Relaxed structures: V2Mo3

One point defect at a time was put into V2Mo3: Mo vacancy (next to 2 Mo and 6 V); Mo vacancy (next to 4 Mo and 4 V). The perfect cell has 35 atoms. Its lattice was held, and the atoms relaxed.

A neutral Mo vacancy (next to 2 Mo and 6 V) in V2Mo3 (R-3m), 35-atom cell, relaxed in r2SCAN (VASP):
{"group": "R-3", "cell": {"a": 11.498, "c": 13.457}, "sites": [["Mo", "6c", 0, 0, 0.1945], ["Mo", "18f", 0.0464, 0.8089, 0.8661], ["Mo", "18f", 0.0491, 0.8105, 0.6672], ["Mo", "18f", 0.0492, 0.8106, 0.4674], ["V", "6c", 0, 0, 0.397], ["V", "18f", 0.0445, 0.8105, 0.0629], ["V", "18f", 0.0469, 0.8092, 0.2683]]}

A neutral Mo vacancy (next to 2 Mo and 6 V) in V2Mo3 (R-3m), 35-atom cell, relaxed in PBEsol (VASP):
{"group": "R-3", "cell": {"a": 11.423, "c": 13.328}, "sites": [["Mo", "6c", 0, 0, 0.1947], ["Mo", "18f", 0.0466, 0.2375, 0.8664], ["Mo", "18f", 0.0487, 0.2385, 0.467], ["Mo", "18f", 0.0489, 0.2386, 0.6672], ["V", "6c", 0, 0, 0.3971], ["V", "18f", 0.045, 0.2348, 0.0633], ["V", "18f", 0.047, 0.2376, 0.2679]]}

A neutral Mo vacancy (next to 4 Mo and 4 V) in V2Mo3 (R-3m), 35-atom cell, relaxed in r2SCAN (VASP):
{"group": "R3", "cell": {"a": 11.498, "c": 13.457}, "sites": [["Mo", "3a", 0, 0, 0.0039], ["Mo", "3a", 0, 0, 0.8015], ["Mo", "9b", 0.0476, 0.8098, 0.4669], ["Mo", "9b", 0.049, 0.8097, 0.8661], ["Mo", "9b", 0.0496, 0.8108, 0.6671], ["Mo", "9b", 0.1419, 0.4283, 0], ["Mo", "9b", 0.1434, 0.4273, 0.1991], ["Mo", "9b", 0.1476, 0.4358, 0.802], ["V", "3a", 0, 0, 0.3932], ["V", "3a", 0, 0, 0.6026], ["V", "9b", 0.0453, 0.8109, 0.2682], ["V", "9b", 0.0466, 0.8081, 0.0634], ["V", "9b", 0.1425, 0.429, 0.6027], ["V", "9b", 0.1429, 0.4281, 0.3976]]}

A neutral Mo vacancy (next to 4 Mo and 4 V) in V2Mo3 (R-3m), 35-atom cell, relaxed in PBEsol (VASP):
{"group": "R3", "cell": {"a": 11.423, "c": 13.328}, "sites": [["Mo", "3a", 0, 0, 0.1986], ["Mo", "3a", 0, 0, 0.9958], ["Mo", "9b", 0.0453, 0.2312, 0.865], ["Mo", "9b", 0.047, 0.2384, 0.6667], ["Mo", "9b", 0.0493, 0.2393, 0.4673], ["Mo", "9b", 0.143, 0.7156, 0.8003], ["Mo", "9b", 0.1432, 0.7144, 0.2001], ["Mo", "9b", 0.1439, 0.7159, 0.9997], ["V", "3a", 0, 0, 0.398], ["V", "3a", 0, 0, 0.6062], ["V", "9b", 0.0468, 0.2376, 0.0642], ["V", "9b", 0.0481, 0.2387, 0.2687], ["V", "9b", 0.1416, 0.7134, 0.6028], ["V", "9b", 0.1442, 0.7122, 0.3988]]}
